Crystal record: Er2Eu3Ga3 (P63/mcm)

The starting structure is that of Er5Ga3 (P63/mcm), with the Er on one of its sites replaced by Eu.

VASP relaxed the atoms and the lattice in PBE+U, with PBE PAW potentials (Ga_d, Eu, Er_3), a 520 eV cutoff, Gaussian smearing of 0.1 eV, U = 6 eV on Eu f and 4×4×4 k-points along the computed cell's own vectors. The spins are collinear and spin–orbit coupling is left out, so no moment has an orbital part. An atom's moment is the part within a sphere round it, so the atoms' moments needn't add up to the cell's. In a test, a search of spin orders like the one below ended with antiparallel spins for three in four known antiferromagnets, and with parallel ones for seven in eight ferromagnets.

Computing times, on virtual CPUs of a shared Intel Xeon server
Method | k-points | Work | Runs | Total CPU time
PBE+U (VASP) | 4×4×4 | 1 cell of 16 atoms, relaxed | 6 | 42 h
A total includes any relaxation, mostly from another method's geometry, and further runs for band edges, spin states, other properties or references, whose cells and meshes can differ.

A machine-learned potential finds that the relaxed structure, once disturbed, distorts and gains about 14 meV per atom or more. The 4f electrons of Er are frozen in the core, as in Er³⁺, so no computed moment includes theirs. By Hund's rules the free ion has 9 μB, from spin and orbit together, and a crystal's field can lower that. The PBE+U formation energy is against the pure elements, each relaxed by the same method, and has no fitted corrections. In a test on known compounds, such values lay typically 0.05 eV per atom from measured enthalpies, and over 0.18 in one case of ten. It doesn't show whether the crystal is stable against other compounds.

Net spin moment of the 16-atom cell, without the 4f electrons of Er: PBE+U gives 47.59 μB
Formation energy: PBE+U gives −0.352 eV/atom
Volume: PBE+U gives 29.34 Å³ per atom

In PBE+U the state given has parallel spins, and no gap or one of under 0.1 eV. Its spins started with sizes of 7 μB on Eu. The crystal was first relaxed from a start with parallel spins, and two other patterns of signs were then tried at that geometry. The first state is the one given. The nearest other had antiparallel spins that don't cancel, with a net moment of 32.43 μB for this cell, and lay 36 meV per atom of Eu above it. An order that wasn't tried may lie lower. The relaxation kept the symmetry of the atoms and their starting spins. Any distortions of under 0.02 Å were then averaged out.

The crystal is hexagonal, P63/mcm (No. 193), with a = 9.051 Å, c = 6.617 Å. These and the sites are of the conventional cell, and the computed one has 16 atoms.

Element | Site | Position | Spin moment in PBE+U, without the 4f electrons of Er (μB)
Ga | 6g | 0, 0.5841, 1/4 | 0.09
Eu | 6g | 0, 0.2456, 1/4 | 6.87
Er | 4d | 1/3, 2/3, 0 | 0.09